Mg6SnSSe6 (R3m)

Mg6SnSSe6 was modelled from Pb6SnSSe6 (R3m; itself made from PbSe by substitution) by replacing Pb by Ge, then replacing Ge by Mg.

Method
r2SCAN: meta-GGA DFT (our DFT code), gave the structure
HSE06: hybrid DFT (VASP), at the r2SCAN geometry
PBEsol: plane-wave DFT (our DFT code), relaxed for itself

Computing times, on virtual CPUs of a shared AMD EPYC server
Method | k-points | One run
r2SCAN (our DFT code) | 8×8×8 | 2.6 min on 2 CPUs
PBEsol (our DFT code) | 8×8×8 | 2.8 min on 1 CPU
TM (VASP) | 8×8×8 | not given
HSE06 (VASP) | 4×4×4 | not given
One run is the wall time to compute the 14-atom cell from scratch, at fixed geometry with those k-points, plus any analysis of its bands, orbitals and charges, which differs between methods.

The formation energy's elemental references include the S8 molecule.

Properties
Band gap (eV): r2SCAN gives 1.35, HSE06 gives 1.47, PBEsol gives 0.85
Formation energy (eV/atom): r2SCAN gives −1.311, PBEsol gives −1.152
Volume per atom (Å³): r2SCAN gives 21.08, PBEsol gives 20.75
Bulk modulus (GPa): r2SCAN gives 65, PBEsol gives 65
Harmonic-mean electron mass (m_e): r2SCAN gives 0.309
Harmonic-mean hole mass (m_e): r2SCAN gives 0.95

In r2SCAN the gap is indirect; the valence edge is mainly Se p and Sn s; the conduction edge is mainly Mg s.

Stability
At 0 K, PBEsol finds no imaginary vibration at the zone centre.

Structure
data_Mg6SnSSe6
_symmetry_space_group_name_H-M 'R3m'
_symmetry_Int_Tables_number 160
_cell_length_a 3.89
_cell_length_b 3.89
_cell_length_c 67.568
_cell_angle_alpha 90
_cell_angle_beta 90
_cell_angle_gamma 120
loop_
_atom_site_label
_atom_site_fract_x
_atom_site_fract_y
_atom_site_fract_z
S1 0 0 0.6443
Se1 0 0 0.3559
Se2 0 0 0.0692
Se3 0 0 0.7825
Se4 0 0 0.4954
Se5 0 0 0.2199
Se6 0 0 0.9327
Sn1 0 0 0.8576
Mg1 0 0 0.9993
Mg2 0 0 0.7126
Mg3 0 0 0.4259
Mg4 0 0 0.1392
Mg5 0 0 0.576
Mg6 0 0 0.2894

Sn has 6 Se at 2.98 Å.